Relaxed structures: La2CuO4

Biaxial strain was applied to La2CuO4 in the (100) plane. Positive strain is tensile. The atoms and the rest of the lattice relaxed, so that the only stress is the imposed one.

La2CuO4 (I4/mmm), -0.8% biaxial strain in the (100) plane, relaxed in r2SCAN (VASP):
{"group": "Immm", "cell": {"a": 3.96, "b": 4.021, "c": 12.495}, "sites": [["Cu", "2a", 0, 0, 0], ["La", "4i", 0, 0, 0.3517], ["O", "2b", 0, 0.5, 0.5], ["O", "2d", 0, 0.5, 0], ["O", "4j", 0, 0.5, 0.2514]]}

La2CuO4 (I4/mmm), -0.8% biaxial strain in the (100) plane, relaxed in PBEsol (Quantum ESPRESSO):
{"group": "Immm", "cell": {"a": 3.932, "b": 3.993, "c": 12.407}, "sites": [["Cu", "2a", 0, 0, 0], ["La", "4i", 0, 0, 0.352], ["O", "2b", 0, 0.5, 0.5], ["O", "2d", 0, 0.5, 0], ["O", "4j", 0, 0.5, 0.2514]]}

La2CuO4 (I4/mmm), +0.8% biaxial strain in the (100) plane, relaxed in r2SCAN (VASP):
{"group": "Immm", "cell": {"a": 3.964, "b": 4.024, "c": 12.697}, "sites": [["Cu", "2a", 0, 0, 0], ["La", "4i", 0, 0, 0.3513], ["O", "2b", 0, 0.5, 0.5], ["O", "2d", 0, 0.5, 0], ["O", "4j", 0, 0.5, 0.2513]]}

La2CuO4 (I4/mmm), +0.8% biaxial strain in the (100) plane, relaxed in PBEsol (Quantum ESPRESSO):
{"group": "Immm", "cell": {"a": 3.935, "b": 3.995, "c": 12.607}, "sites": [["Cu", "2a", 0, 0, 0], ["La", "4i", 0, 0, 0.3515], ["O", "2b", 0, 0.5, 0.5], ["O", "2d", 0, 0.5, 0], ["O", "4j", 0, 0.5, 0.2514]]}

La2CuO4 (I4/mmm), +1.6% biaxial strain in the (100) plane, relaxed in r2SCAN (VASP):
{"group": "Immm", "cell": {"a": 3.937, "b": 4.056, "c": 12.797}, "sites": [["Cu", "2a", 0, 0, 0], ["La", "4i", 0, 0, 0.3511], ["O", "2b", 0, 0.5, 0.5], ["O", "2d", 0, 0.5, 0], ["O", "4j", 0, 0.5, 0.2525]]}

La2CuO4 (I4/mmm), +1.6% biaxial strain in the (100) plane, relaxed in PBEsol (Quantum ESPRESSO):
{"group": "Immm", "cell": {"a": 3.908, "b": 4.027, "c": 12.707}, "sites": [["Cu", "2a", 0, 0, 0], ["La", "4i", 0, 0, 0.3513], ["O", "2b", 0, 0.5, 0.5], ["O", "2d", 0, 0.5, 0], ["O", "4j", 0, 0.5, 0.2526]]}

La2CuO4 (I4/mmm), +1.6% biaxial strain in the (100) plane, other dimensions held, relaxed in r2SCAN (VASP):
{"group": "Immm", "cell": {"a": 3.992, "b": 4.056, "c": 12.797}, "sites": [["Cu", "2a", 0, 0, 0], ["La", "4i", 0, 0, 0.3507], ["O", "2b", 0, 0.5, 0.5], ["O", "2d", 0, 0.5, 0], ["O", "4j", 0, 0.5, 0.2512]]}

La2CuO4 (I4/mmm), +1.6% biaxial strain in the (100) plane, other dimensions held, relaxed in PBEsol (Quantum ESPRESSO):
{"group": "Immm", "cell": {"a": 3.963, "b": 4.027, "c": 12.707}, "sites": [["Cu", "2a", 0, 0, 0], ["La", "4i", 0, 0, 0.3509], ["O", "2b", 0, 0.5, 0.5], ["O", "2d", 0, 0.5, 0], ["O", "4j", 0, 0.5, 0.2513]]}
